Relaxed structures: Pb3ZrTi2O9

In Pb3ZrTi2O9, every Zr atom was replaced by Sn or Hf. Each began in the structure of Pb3ZrTi2O9, and the atoms and the lattice relaxed within its symmetry.

Pb3SnTi2O9 (P4mm), relaxed in PBE (Quantum ESPRESSO):
{"group": "P4mm", "cell": {"a": 3.864, "c": 14.523}, "sites": [["O", "1b", 0.5, 0.5, 0.3361], ["O", "1b", 0.5, 0.5, 0.66], ["O", "1b", 0.5, 0.5, 0.9799], ["O", "2c", 0, 0.5, 0.1489], ["O", "2c", 0, 0.5, 0.5062], ["O", "2c", 0, 0.5, 0.8263], ["Pb", "1a", 0, 0, 0.0377], ["Pb", "1a", 0, 0, 0.3961], ["Pb", "1a", 0, 0, 0.7168], ["Sn", "1b", 0.5, 0.5, 0.2014], ["Ti", "1b", 0.5, 0.5, 0.5398], ["Ti", "1b", 0.5, 0.5, 0.8597]]}
